Relaxed structures: GaP

The amount of Zn in strained GaP was varied, by putting it in place of one Ga atom in cells of 32, 16 and 8 atoms. In each cell the atoms and the lattice normal to the strained plane relaxed.

GaP (I-4m2), under +1.5% of biaxial strain in the (001) plane, relaxed in PBEsol (VASP):
{"group": "I-4m2", "cell": {"a": 3.901, "c": 5.362}, "sites": [["Ga", "2a", 0, 0, 0], ["P", "2d", 0, 0.5, 0.75]]}

Zn substituting for Ga in GaP (I-4m2), under +1.5% of biaxial strain in the (001) plane, 6.25% Zn, relaxed in PBEsol (VASP):
{"group": "I-42m", "cell": {"a": 11.033, "c": 10.691}, "sites": [["Ga", "2b", 0, 0, 0.5], ["Ga", "4c", 0, 0.5, 0], ["Ga", "8i", 0.2495, 0.2495, 0.002], ["Ga", "16j", 0.0018, 0.2492, 0.2491], ["P", "8i", 0.1244, 0.1244, 0.1237], ["P", "8i", 0.1246, 0.1246, 0.6257], ["P", "16j", 0.1247, 0.3745, 0.8753], ["Zn", "2a", 0, 0, 0]]}

Zn substituting for Ga in GaP (I-4m2), under +1.5% of biaxial strain in the (001) plane, 12.5% Zn, relaxed in PBEsol (VASP):
{"group": "I-4m2", "cell": {"a": 7.802, "c": 10.672}, "sites": [["Ga", "2b", 0, 0, 0.5], ["Ga", "4f", 0, 0.5, 0.0026], ["Ga", "8h", 0.2475, 0.2525, 0.25], ["P", "8i", 0, 0.2479, 0.1234], ["P", "8i", 0, 0.2505, 0.6254], ["Zn", "2a", 0, 0, 0]]}

Zn substituting for Ga in GaP (I-4m2), under +1.5% of biaxial strain in the (001) plane, 25% Zn, relaxed in PBEsol (VASP):
{"group": "I-42m", "cell": {"a": 5.517, "c": 10.618}, "sites": [["Ga", "2b", 0, 0, 0.5], ["Ga", "4d", 0, 0.5, 0.25], ["P", "8i", 0.2491, 0.2491, 0.8761], ["Zn", "2a", 0, 0, 0]]}
